Relaxed structures: BaYAu2

In BaYAu2, one Au atom in 16 was replaced by Cu or Ag. All runs used one cell of 32 atoms, in which the atoms and the lattice relaxed.

BaYAu2 (P4/mmm), relaxed in r2SCAN:
{"group": "P4/mmm", "cell": {"a": 3.733, "c": 7.739}, "sites": [["Au", "2h", 0.5, 0.5, 0.3033], ["Ba", "1a", 0, 0, 0], ["Y", "1b", 0, 0, 0.5]]}

BaYAu2 (P4/mmm), relaxed in PBEsol:
{"group": "P4/mmm", "cell": {"a": 3.683, "c": 7.636}, "sites": [["Au", "2h", 0.5, 0.5, 0.3019], ["Ba", "1a", 0, 0, 0], ["Y", "1b", 0, 0, 0.5]]}

BaYAu2 (P4/mmm), relaxed in r2SCAN+SOC:
{"group": "P4/mmm", "cell": {"a": 3.718, "c": 7.75}, "sites": [["Au", "2h", 0.5, 0.5, 0.3044], ["Ba", "1a", 0, 0, 0], ["Y", "1b", 0, 0, 0.5]]}

BaYAu2 (P4/mmm), relaxed in HSE06:
{"group": "P4/mmm", "cell": {"a": 3.748, "c": 7.773}, "sites": [["Au", "2h", 0.5, 0.5, 0.3041], ["Ba", "1a", 0, 0, 0], ["Y", "1b", 0, 0, 0.5]]}

Cu substituting for Au in BaYAu2 (P4/mmm), 1 in 16, relaxed in r2SCAN:
{"group": "I4mm", "cell": {"a": 10.559, "c": 15.435}, "sites": [["Au", "2a", 0, 0, 0.3409], ["Au", "2a", 0, 0, 0.6514], ["Au", "2a", 0, 0, 0.8497], ["Au", "4b", 0, 0.5, 0.151], ["Au", "4b", 0, 0.5, 0.3485], ["Au", "8c", 0.2479, 0.2479, 0.1513], ["Au", "8c", 0.2498, 0.2498, 0.8487], ["Ba", "8d", 0, 0.2497, 0.0004], ["Ba", "8d", 0, 0.2498, 0.4998], ["Cu", "2a", 0, 0, 0.1606], ["Y", "8d", 0, 0.2495, 0.7498], ["Y", "8d", 0, 0.2504, 0.2496]]}

Cu substituting for Au in BaYAu2 (P4/mmm), 1 in 16, relaxed in PBEsol:
{"group": "I4mm", "cell": {"a": 10.415, "c": 15.226}, "sites": [["Au", "2a", 0, 0, 0.3424], ["Au", "2a", 0, 0, 0.6508], ["Au", "2a", 0, 0, 0.8502], ["Au", "4b", 0, 0.5, 0.1502], ["Au", "4b", 0, 0.5, 0.3492], ["Au", "8c", 0.2483, 0.2483, 0.1506], ["Au", "8c", 0.2498, 0.2498, 0.8494], ["Ba", "8d", 0, 0.2496, 0.0005], ["Ba", "8d", 0, 0.2498, 0.4997], ["Cu", "2a", 0, 0, 0.1592], ["Y", "8d", 0, 0.2498, 0.7498], ["Y", "8d", 0, 0.2502, 0.2496]]}

Cu substituting for Au in BaYAu2 (P4/mmm), 1 in 16, relaxed in HSE06:
{"group": "I4mm", "cell": {"a": 10.606, "c": 15.506}, "sites": [["Au", "2a", 0, 0, 0.34], ["Au", "2a", 0, 0, 0.6519], ["Au", "2a", 0, 0, 0.8495], ["Au", "4b", 0, 0.5, 0.1515], ["Au", "4b", 0, 0.5, 0.3482], ["Au", "8c", 0.2478, 0.2478, 0.1519], ["Au", "8c", 0.2499, 0.2499, 0.8483], ["Ba", "8d", 0, 0.2498, 0.5], ["Ba", "8d", 0, 0.2504, 0.9999], ["Cu", "2a", 0, 0, 0.1591], ["Y", "8d", 0, 0.2493, 0.7498], ["Y", "8d", 0, 0.2512, 0.25]]}

Ag substituting for Au in BaYAu2 (P4/mmm), 1 in 16, relaxed in r2SCAN:
{"group": "I4mm", "cell": {"a": 10.573, "c": 15.482}, "sites": [["Ag", "2a", 0, 0, 0.1501], ["Au", "2a", 0, 0, 0.3431], ["Au", "2a", 0, 0, 0.6511], ["Au", "2a", 0, 0, 0.8494], ["Au", "4b", 0, 0.5, 0.1516], ["Au", "4b", 0, 0.5, 0.3488], ["Au", "8c", 0.2472, 0.2472, 0.1521], ["Au", "8c", 0.2497, 0.2497, 0.8488], ["Ba", "8d", 0, 0.2493, 0.5007], ["Ba", "8d", 0, 0.2525, 0.9988], ["Y", "8d", 0, 0.2493, 0.7495], ["Y", "8d", 0, 0.2531, 0.2516]]}

Ag substituting for Au in BaYAu2 (P4/mmm), 1 in 16, relaxed in PBEsol:
{"group": "I4mm", "cell": {"a": 10.428, "c": 15.276}, "sites": [["Ag", "2a", 0, 0, 0.1496], ["Au", "2a", 0, 0, 0.3447], ["Au", "2a", 0, 0, 0.6505], ["Au", "2a", 0, 0, 0.8499], ["Au", "4b", 0, 0.5, 0.1509], ["Au", "4b", 0, 0.5, 0.3495], ["Au", "8c", 0.2474, 0.2474, 0.1513], ["Au", "8c", 0.2495, 0.2495, 0.8494], ["Ba", "8d", 0, 0.2494, 0.5006], ["Ba", "8d", 0, 0.2523, 0.9988], ["Y", "8d", 0, 0.2494, 0.7495], ["Y", "8d", 0, 0.2526, 0.2515]]}

Ag substituting for Au in BaYAu2 (P4/mmm), 1 in 16, relaxed in r2SCAN+SOC:
{"group": "I4mm", "cell": {"a": 10.533, "c": 15.499}, "sites": [["Ag", "2a", 0, 0, 0.1504], ["Au", "2a", 0, 0, 0.3427], ["Au", "2a", 0, 0, 0.6515], ["Au", "2a", 0, 0, 0.8487], ["Au", "4b", 0, 0.5, 0.1522], ["Au", "4b", 0, 0.5, 0.3483], ["Au", "8c", 0.2469, 0.2469, 0.1527], ["Au", "8c", 0.2495, 0.2495, 0.8482], ["Ba", "8d", 0, 0.2493, 0.5007], ["Ba", "8d", 0, 0.2528, 0.9985], ["Y", "8d", 0, 0.2492, 0.7495], ["Y", "8d", 0, 0.2533, 0.2518]]}

Ag substituting for Au in BaYAu2 (P4/mmm), 1 in 16, relaxed in HSE06:
{"group": "I4mm", "cell": {"a": 10.616, "c": 15.554}, "sites": [["Ag", "2a", 0, 0, 0.15], ["Au", "2a", 0, 0, 0.343], ["Au", "2a", 0, 0, 0.6515], ["Au", "2a", 0, 0, 0.8491], ["Au", "4b", 0, 0.5, 0.1521], ["Au", "4b", 0, 0.5, 0.3484], ["Au", "8c", 0.2472, 0.2472, 0.1525], ["Au", "8c", 0.2497, 0.2497, 0.8483], ["Ba", "8d", 0, 0.2493, 0.5007], ["Ba", "8d", 0, 0.2527, 0.9985], ["Y", "8d", 0, 0.2492, 0.7496], ["Y", "8d", 0, 0.2534, 0.2517]]}
